Orthorhombic MnFe2PdNi2 from first principles

This crystal was modelled from MnFe2PtNi2 (Pmmm; itself made from NiFe by substitution) by replacing Pt by Pd.

Structure relaxed by PBEsol in the program VASP. Also run on that structure: r2SCAN (VASP) and TASK (VASP). Relaxed separately: the machine-learned potential SevenNet-l3i5.

Computing times, on virtual CPUs of a shared AMD EPYC server
Method | k-points | One run
PBEsol (VASP) | 14×10×5 | not given
r2SCAN (VASP) | 14×10×5 | not given
TASK (VASP) | 14×10×5 | not given
SevenNet-l3i5 | n/a | under 1 s on 1 CPU
PBEsol+DMFT (w2dynamics) | 16×12×6 | 13 min on 16 CPUs
One run is the wall time to compute the 6-atom cell from scratch, at fixed geometry with those k-points, plus any analysis of its bands, orbitals and charges, which differs between methods. DMFT's k-points and times are for primitive cells, which can have fewer atoms, and one run covers its bands and all the iterations of its loop.

The formation energy's elemental references include antiferromagnetic fcc Mn. TASK is a meta-GGA for band gaps, whose exchange depends strongly on the kinetic energy density, with LDA correlation. The density of states is a broadened average over interpolated bands, and can be 20% or more from the value at the Fermi level itself. Bulk MnFe2PdNi2 was computed with parallel spins. At its relaxed geometry under PBEsol, one antiparallel start ends about 35 meV per magnetic atom lower, so the moment, gap and stability given are not the ground state's.

data_MnFe2PdNi2
_symmetry_space_group_name_H-M 'Pmmm'
_symmetry_Int_Tables_number 47
_cell_length_a 2.558
_cell_length_b 3.579
_cell_length_c 7.639
_cell_angle_alpha 90
_cell_angle_beta 90
_cell_angle_gamma 90
loop_
_atom_site_label
_atom_site_fract_x
_atom_site_fract_y
_atom_site_fract_z
Mn1 0 0 0.5
Fe1 0 0 0.1825
Ni1 0.5 0.5 0.339
Pd1 0.5 0.5 0

Formation energy (eV/atom): PBEsol gives 0.030, SevenNet-l3i5 gives −0.075
Spin moment per atom (μB): PBEsol gives 1.52, r2SCAN gives 1.84, TASK gives 1.91
Volume per atom (Å³): PBEsol gives 11.66, SevenNet-l3i5 gives 12.27
Bulk modulus (GPa): SevenNet-l3i5 gives 186
Density of states at E_F (states/eV per atom): PBEsol gives 1.10, r2SCAN gives 0.59, TASK gives 0.57

It has no band gap in PBEsol, and the states at the Fermi level are mainly Mn d, Fe d and Ni d. Dynamical mean-field theory (PBEsol+DMFT in w2dynamics; U = 6.6 eV and J = 0.82 eV on Fe d; U = 6 eV and J = 0.76 eV on Mn d; U = 8.5 eV and J = 0.93 eV on Ni d; U = 5.1 eV and J = 0.7 eV on Pd d) describes the paramagnet at 600 K. Such results depend on U and J. The paramagnet is a bad metal, in which d electrons of Mn and Fe scatter too strongly to form quasiparticles, so it has no mass enhancement. It has unscreened d moments of up to 3.1 μB.

At 0 K, SevenNet-l3i5 finds it unstable, with imaginary vibration in a supercell of 48 atoms (down to 82i cm⁻¹). In PBEsol it is unstable against its elements.